Cubic Rb3KCl4 from first principles

Rb3KCl4 was built from KCl (Fm-3m) by replacing 75% of the K by Rb in an ordered pattern.

How was it computed?
Structure relaxed by PBEsol in the program VASP. Also run on that structure: the hybrid PBE0@PBE (GPAW). Relaxed separately: the machine-learned potential PET-OMAD-S.

Computing times, on virtual CPUs of a shared server
Method | k-points | One run
PBEsol (VASP) | 4×4×4 | not given
PBE0@PBE (GPAW) | 2×2×2 | 56 s on 2 CPUs
PET-OMAD-S | n/a | under 1 s on 1 CPU
One run is the wall time to compute the 8-atom cell from scratch, at fixed geometry with those k-points, plus any analysis of its bands, orbitals and charges, which differs between methods.

The thermal expansion is from quasi-harmonic theory to first order, for the perfect crystal. Against 85 measured crystals, PBEsol's mean coefficient was typically 8% off in insulators and 12% in metals, mostly too low, and one time in ten a quarter off or more. The phonons were computed in supercells, with k-meshes of their own. The learned potential's expansion is only a rough guide: typically 10% off PBEsol's, and at times a third or more.

What does the calculation predict?
Method | Band gap (eV) | Formation energy (eV/atom) | Volume per atom (Å³) | Mean linear thermal expansion coefficient at 300 K (10⁻⁶/K)
PBEsol | 4.90 | −1.974 | 34.02 | 38.5
PBE0@PBE | 7.12 | n/a | n/a | n/a
PET-OMAD-S | n/a | −1.972 | 34.00 | 39.2

In PBEsol the gap is direct in this ordered cell; the valence edge is mainly Cl p; the conduction edge is mainly Cl s and Rb s. Local-orbital PBE in the program SIESTA disagrees on the volume per atom, giving 36.59 Å³.

What is known of its stability?
At 0 K, PBEsol finds no imaginary vibration at the zone centre. Its PBEsol energy of mixing from KCl and RbCl in the Fm-3m structure is +6 meV/atom.

Where are the atoms?
The crystal is cubic (Pm-3m). Its primitive cell in fractional coordinates:
a, b, c = 6.481, 6.481, 6.481 Å; α, β, γ = 90°, 90°, 90°
Cl 0.5 0.5 0.5
Cl 0.5 0 0
Cl 0 0.5 0
Cl 0 0 0.5
Rb 0 0 0
Rb 0 0.5 0.5
Rb 0.5 0 0.5
K 0.5 0.5 0